Relaxed structures: LaGa2

A uniaxial stress strained LaGa2 along [1-100]. Positive strain is tensile. The atoms and the rest of the lattice relaxed, so that the only stress is the imposed one.

LaGa2 (P6/mmm), relaxed in SG4 (VASP):
{"group": "P6/mmm", "cell": {"a": 4.276, "c": 4.363}, "sites": [["Ga", "2d", "1/3", "2/3", 0.5], ["La", "1a", 0, 0, 0]]}

LaGa2 (P6/mmm), relaxed in MS2 (GPAW):
{"group": "P6/mmm", "cell": {"a": 4.298, "c": 4.393}, "sites": [["Ga", "2d", "1/3", "2/3", 0.5], ["La", "1a", 0, 0, 0]]}

LaGa2 (P6/mmm), relaxed in HISS (our DFT code):
{"group": "P6/mmm", "cell": {"a": 4.29, "c": 4.485}, "sites": [["Ga", "2d", "1/3", "2/3", 0.5], ["La", "1a", 0, 0, 0]]}

LaGa2 (P6/mmm), -2% uniaxial strain along [1-100], relaxed in r2SCAN (our DFT code):
{"group": "Cmmm", "cell": {"a": 4.311, "b": 7.289, "c": 4.516}, "sites": [["Ga", "4j", 0, 0.3324, 0.5], ["La", "2a", 0, 0, 0]]}

LaGa2 (P6/mmm), -2% uniaxial strain along [1-100], relaxed in PBEsol (our DFT code):
{"group": "Cmmm", "cell": {"a": 4.289, "b": 7.253, "c": 4.407}, "sites": [["Ga", "4j", 0, 0.3324, 0.5], ["La", "2a", 0, 0, 0]]}

LaGa2 (P6/mmm), -2% uniaxial strain along [1-100], relaxed in SG4 (VASP):
{"group": "Cmmm", "cell": {"a": 4.292, "b": 7.258, "c": 4.39}, "sites": [["Ga", "4j", 0, 0.3324, 0.5], ["La", "2a", 0, 0, 0]]}

LaGa2 (P6/mmm), -2% uniaxial strain along [1-100], relaxed in LDA (GPAW):
{"group": "Cmmm", "cell": {"a": 4.265, "b": 7.21, "c": 4.358}, "sites": [["Ga", "4j", 0, 0.3323, 0.5], ["La", "2a", 0, 0, 0]]}

LaGa2 (P6/mmm), -2% uniaxial strain along [1-100], relaxed in MS2 (GPAW):
{"group": "Cmmm", "cell": {"a": 4.314, "b": 7.295, "c": 4.421}, "sites": [["Ga", "4j", 0, 0.3323, 0.5], ["La", "2a", 0, 0, 0]]}

LaGa2 (P6/mmm), -2% uniaxial strain along [1-100], relaxed in HISS (our DFT code):
{"group": "Cmmm", "cell": {"a": 4.304, "b": 7.282, "c": 4.505}, "sites": [["Ga", "4j", 0, 0.3326, 0.5], ["La", "2a", 0, 0, 0]]}

LaGa2 (P6/mmm), -2% uniaxial strain along [1-100], relaxed in HSE06 (our DFT code):
{"group": "Cmmm", "cell": {"a": 4.326, "b": 7.316, "c": 4.493}, "sites": [["Ga", "4j", 0, 0.3325, 0.5], ["La", "2a", 0, 0, 0]]}

LaGa2 (P6/mmm), -1% uniaxial strain along [1-100], relaxed in r2SCAN (our DFT code):
{"group": "Cmmm", "cell": {"a": 4.302, "b": 7.364, "c": 4.504}, "sites": [["Ga", "4j", 0, 0.3329, 0.5], ["La", "2a", 0, 0, 0]]}

LaGa2 (P6/mmm), -1% uniaxial strain along [1-100], relaxed in PBEsol (our DFT code):
{"group": "Cmmm", "cell": {"a": 4.281, "b": 7.327, "c": 4.394}, "sites": [["Ga", "4j", 0, 0.3329, 0.5], ["La", "2a", 0, 0, 0]]}

LaGa2 (P6/mmm), -1% uniaxial strain along [1-100], relaxed in SG4 (VASP):
{"group": "Cmmm", "cell": {"a": 4.283, "b": 7.332, "c": 4.377}, "sites": [["Ga", "4j", 0, 0.3329, 0.5], ["La", "2a", 0, 0, 0]]}

LaGa2 (P6/mmm), -1% uniaxial strain along [1-100], relaxed in LDA (GPAW):
{"group": "Cmmm", "cell": {"a": 4.256, "b": 7.284, "c": 4.343}, "sites": [["Ga", "4j", 0, 0.3329, 0.5], ["La", "2a", 0, 0, 0]]}

LaGa2 (P6/mmm), -1% uniaxial strain along [1-100], relaxed in MS2 (GPAW):
{"group": "Cmmm", "cell": {"a": 4.306, "b": 7.369, "c": 4.407}, "sites": [["Ga", "4j", 0, 0.3329, 0.5], ["La", "2a", 0, 0, 0]]}

LaGa2 (P6/mmm), -1% uniaxial strain along [1-100], relaxed in HISS (our DFT code):
{"group": "Cmmm", "cell": {"a": 4.297, "b": 7.356, "c": 4.494}, "sites": [["Ga", "4j", 0, 0.333, 0.5], ["La", "2a", 0, 0, 0]]}

LaGa2 (P6/mmm), -1% uniaxial strain along [1-100], relaxed in HSE06 (our DFT code):
{"group": "Cmmm", "cell": {"a": 4.318, "b": 7.391, "c": 4.482}, "sites": [["Ga", "4j", 0, 0.333, 0.5], ["La", "2a", 0, 0, 0]]}

LaGa2 (P6/mmm), +1% uniaxial strain along [1-100], relaxed in r2SCAN (our DFT code):
{"group": "Cmmm", "cell": {"a": 4.287, "b": 7.512, "c": 4.483}, "sites": [["Ga", "4j", 0, 0.3337, 0.5], ["La", "2a", 0, 0, 0]]}

LaGa2 (P6/mmm), +1% uniaxial strain along [1-100], relaxed in PBEsol (our DFT code):
{"group": "Cmmm", "cell": {"a": 4.266, "b": 7.475, "c": 4.368}, "sites": [["Ga", "4j", 0, 0.3337, 0.5], ["La", "2a", 0, 0, 0]]}

LaGa2 (P6/mmm), +1% uniaxial strain along [1-100], relaxed in SG4 (VASP):
{"group": "Cmmm", "cell": {"a": 4.269, "b": 7.481, "c": 4.349}, "sites": [["Ga", "4j", 0, 0.3337, 0.5], ["La", "2a", 0, 0, 0]]}

LaGa2 (P6/mmm), +1% uniaxial strain along [1-100], relaxed in LDA (GPAW):
{"group": "Cmmm", "cell": {"a": 4.24, "b": 7.431, "c": 4.314}, "sites": [["Ga", "4j", 0, 0.3337, 0.5], ["La", "2a", 0, 0, 0]]}

LaGa2 (P6/mmm), +1% uniaxial strain along [1-100], relaxed in MS2 (GPAW):
{"group": "Cmmm", "cell": {"a": 4.291, "b": 7.518, "c": 4.379}, "sites": [["Ga", "4j", 0, 0.3337, 0.5], ["La", "2a", 0, 0, 0]]}

LaGa2 (P6/mmm), +1% uniaxial strain along [1-100], relaxed in HISS (our DFT code):
{"group": "Cmmm", "cell": {"a": 4.284, "b": 7.505, "c": 4.475}, "sites": [["Ga", "4j", 0, 0.3336, 0.5], ["La", "2a", 0, 0, 0]]}

LaGa2 (P6/mmm), +1% uniaxial strain along [1-100], relaxed in HSE06 (our DFT code):
{"group": "Cmmm", "cell": {"a": 4.303, "b": 7.54, "c": 4.463}, "sites": [["Ga", "4j", 0, 0.3336, 0.5], ["La", "2a", 0, 0, 0]]}

LaGa2 (P6/mmm), +2% uniaxial strain along [1-100], relaxed in r2SCAN (our DFT code):
{"group": "Cmmm", "cell": {"a": 4.28, "b": 7.587, "c": 4.473}, "sites": [["Ga", "4j", 0, 0.334, 0.5], ["La", "2a", 0, 0, 0]]}

LaGa2 (P6/mmm), +2% uniaxial strain along [1-100], relaxed in PBEsol (our DFT code):
{"group": "Cmmm", "cell": {"a": 4.259, "b": 7.549, "c": 4.355}, "sites": [["Ga", "4j", 0, 0.3341, 0.5], ["La", "2a", 0, 0, 0]]}

LaGa2 (P6/mmm), +2% uniaxial strain along [1-100], relaxed in SG4 (VASP):
{"group": "Cmmm", "cell": {"a": 4.263, "b": 7.555, "c": 4.336}, "sites": [["Ga", "4j", 0, 0.3341, 0.5], ["La", "2a", 0, 0, 0]]}

LaGa2 (P6/mmm), +2% uniaxial strain along [1-100], relaxed in LDA (GPAW):
{"group": "Cmmm", "cell": {"a": 4.234, "b": 7.504, "c": 4.3}, "sites": [["Ga", "4j", 0, 0.3341, 0.5], ["La", "2a", 0, 0, 0]]}

LaGa2 (P6/mmm), +2% uniaxial strain along [1-100], relaxed in MS2 (GPAW):
{"group": "Cmmm", "cell": {"a": 4.285, "b": 7.593, "c": 4.366}, "sites": [["Ga", "4j", 0, 0.3341, 0.5], ["La", "2a", 0, 0, 0]]}

LaGa2 (P6/mmm), +2% uniaxial strain along [1-100], relaxed in HISS (our DFT code):
{"group": "Cmmm", "cell": {"a": 4.278, "b": 7.579, "c": 4.466}, "sites": [["Ga", "4j", 0, 0.3338, 0.5], ["La", "2a", 0, 0, 0]]}

LaGa2 (P6/mmm), +2% uniaxial strain along [1-100], relaxed in HSE06 (our DFT code):
{"group": "Cmmm", "cell": {"a": 4.297, "b": 7.615, "c": 4.453}, "sites": [["Ga", "4j", 0, 0.3339, 0.5], ["La", "2a", 0, 0, 0]]}

LaGa2 (P6/mmm), +2% uniaxial strain along [1-100], other dimensions held, relaxed in r2SCAN (our DFT code):
{"group": "Cmmm", "cell": {"a": 4.294, "b": 7.587, "c": 4.493}, "sites": [["Ga", "4j", 0, 0.3339, 0.5], ["La", "2a", 0, 0, 0]]}

LaGa2 (P6/mmm), +2% uniaxial strain along [1-100], other dimensions held, relaxed in PBEsol (our DFT code):
{"group": "Cmmm", "cell": {"a": 4.273, "b": 7.549, "c": 4.381}, "sites": [["Ga", "4j", 0, 0.334, 0.5], ["La", "2a", 0, 0, 0]]}

LaGa2 (P6/mmm), +2% uniaxial strain along [1-100], other dimensions held, relaxed in SG4 (VASP):
{"group": "Cmmm", "cell": {"a": 4.276, "b": 7.555, "c": 4.363}, "sites": [["Ga", "4j", 0, 0.334, 0.5], ["La", "2a", 0, 0, 0]]}

LaGa2 (P6/mmm), +2% uniaxial strain along [1-100], other dimensions held, relaxed in LDA (GPAW):
{"group": "Cmmm", "cell": {"a": 4.248, "b": 7.504, "c": 4.328}, "sites": [["Ga", "4j", 0, 0.334, 0.5], ["La", "2a", 0, 0, 0]]}

LaGa2 (P6/mmm), +2% uniaxial strain along [1-100], other dimensions held, relaxed in MS2 (GPAW):
{"group": "Cmmm", "cell": {"a": 4.298, "b": 7.593, "c": 4.393}, "sites": [["Ga", "4j", 0, 0.334, 0.5], ["La", "2a", 0, 0, 0]]}

LaGa2 (P6/mmm), +2% uniaxial strain along [1-100], other dimensions held, relaxed in HISS (our DFT code):
{"group": "Cmmm", "cell": {"a": 4.29, "b": 7.579, "c": 4.485}, "sites": [["Ga", "4j", 0, 0.3338, 0.5], ["La", "2a", 0, 0, 0]]}

LaGa2 (P6/mmm), +2% uniaxial strain along [1-100], other dimensions held, relaxed in HSE06 (our DFT code):
{"group": "Cmmm", "cell": {"a": 4.31, "b": 7.615, "c": 4.472}, "sites": [["Ga", "4j", 0, 0.3338, 0.5], ["La", "2a", 0, 0, 0]]}
